Computed properties of Ba2SiSe3S2 (Cm)

This crystal was modelled from Ba2SiSe5 (Cm) by replacing 40% of the Se by S in an ordered pattern.

How was it computed?
GPAW relaxed the cell in PBEsol, with GPAW's PBE PAW data sets, plane waves to 400 eV, Gaussian smearing of 0.02 eV. That geometry also served for the hybrid HSE06 (VASP). A copy was also relaxed with the machine-learned potential MACE-MPA-0.

Computing times, on virtual CPUs of a shared Intel Xeon server
Method | k-points | One run
PBEsol (GPAW) | 5×5×5 | 81 s on 2 CPUs
r2SCAN (VASP) | 5×5×5 | not given
MVS (VASP) | 5×5×5 | not given
r2SCAN50 (VASP) | 3×3×3 | not given
HSE06 (VASP) | 3×3×3 | not given
MACE-MPA-0 | n/a | under 1 s on 1 CPU
One run is the wall time to compute the 8-atom cell from scratch, at fixed geometry with those k-points, plus any analysis of its bands, orbitals and charges, which differs between methods.

The formation energy's elemental references include the S8 molecule.

Where are the atoms?
The crystal is monoclinic (Cm). Its primitive cell in POSCAR format:
Ba2SiSe3S2
1.0
4.173 -5.0914 0.0245
4.173 5.0914 0.0245
-4.1275 0 5.3188
Si S Se Ba
1 2 3 2
Direct
0.1389 0.1389 0.6577
0.2812 0.2812 0.0475
0.6983 0.6983 0.9707
0.3937 0.3937 0.5983
0.1874 0.7923 0.5062
0.7923 0.1874 0.5062
0.7568 0.2476 0.0069
0.2476 0.7568 0.0069

What does the calculation predict?
Property | Method and value
Band gap (eV) | PBEsol gives 1.01, HSE06 gives 1.95
Formation energy (eV/atom) | PBEsol gives −1.262, MACE-MPA-0 gives −1.240
Volume per atom (Å³) | PBEsol gives 28.38, MACE-MPA-0 gives 30.30
Bulk modulus (GPa) | MACE-MPA-0 gives 24

In PBEsol the gap is nearly direct; the valence edge is mainly Se p; the conduction edge is mainly S p and Se p. r2SCAN50 typically makes a semiconductor's gap 2.2 eV too wide. The hybrid r2SCAN50 in the program VASP disagrees on the band gap, giving 4.32 eV.

What is known of its stability?
At 0 K, MACE-MPA-0 finds no imaginary vibration in a supercell of 64 atoms. Its PBEsol energy of mixing from Ba2SiSe5 and Ba2SiS5 in the Cm structure is +14 meV/atom.